Crystal record: La3Pd2O7 (I4/mmm)

La3Pd2O7 was built from La3Ni2O7 (I4/mmm) by replacing Ni by Pd.

Our DFT code relaxed the cell in r2SCAN, with our DFT code's soft PAW datasets, plane waves to 500 eV, Gaussian smearing of 0.1 eV. That geometry also served for the hybrid HSE06 (our DFT code). A copy was also relaxed with PBEsol (our DFT code) and the machine-learned potential MACE-MPA-0.

Computing times, on virtual CPUs of a shared AMD EPYC server
Method | k-points | One run
r2SCAN (our DFT code) | 8×8×8 | 95 s on 1 CPU
r2SCAN (VASP) | 8×8×8 | not given
PBEsol (our DFT code) | 8×8×8 | 61 s on 1 CPU
r2SCAN-L (VASP) | 8×8×8 | not given
r2SCAN+rVV10 (our DFT code) | 8×8×8 | 65 s on 1 CPU
HSE06 (our DFT code) | 8×8×8 | 1.8 min on 12 CPUs
MACE-MPA-0 | n/a | under 1 s on 1 CPU
PBEsol+DMFT (w2dynamics) | 10×10×10 | not given
One run is the wall time to compute the 12-atom cell from scratch, at fixed geometry with those k-points, plus any analysis of its bands, orbitals and charges, which differs between methods. DMFT's k-points and times are for primitive cells, which can have fewer atoms, and one run covers its bands and all the iterations of its loop.

A machine-learned potential finds that this structure, once disturbed, distorts and gains at least 130 meV per atom. HSE06 tends to make a metal's bands too wide and its moments too large, so a GGA is often nearer to measurement. The density of states is a broadened average over interpolated bands, and can be 20% or more from the value at the Fermi level itself.

data_La3Pd2O7
_symmetry_space_group_name_H-M 'I4/mmm'
_symmetry_Int_Tables_number 139
_cell_length_a 4.013
_cell_length_b 4.013
_cell_length_c 20.576
_cell_angle_alpha 90
_cell_angle_beta 90
_cell_angle_gamma 90
loop_
_atom_site_label
_atom_site_fract_x
_atom_site_fract_y
_atom_site_fract_z
O1 0 0 0.5
O2 0 0 0.2877
O3 0 0.5 0.0957
Pd1 0 0 0.399
La1 0 0 0
La2 0 0 0.179

At 0 K, MACE-MPA-0 finds it unstable, with imaginary vibration at the zone centre (down to 143i cm⁻¹).

Formation energy (eV/atom): r2SCAN gives −2.355, PBEsol gives −2.194
Volume per atom (Å³): r2SCAN gives 13.81, PBEsol gives 13.47, MACE-MPA-0 gives 14.08
Density of states within 0.4 eV of E_F (states/eV per atom): r2SCAN gives 0.17, HSE06 gives 0.10, PBEsol gives 0.18

It has no band gap in r2SCAN, and the states at the Fermi level are mainly Pd d and O p. It has none in HSE06 either. Dynamical mean-field theory (PBEsol+DMFT in w2dynamics; U = 5.2 eV and J = 0.7 eV on Pd d; a static U of 8 eV on O p; no 4f states) describes the paramagnet at 600 K. Such results depend on U and J, and some true Mott insulators stay metals. The paramagnet is a Fermi liquid. It has a mass enhancement of 1.4 and no large unscreened d moment.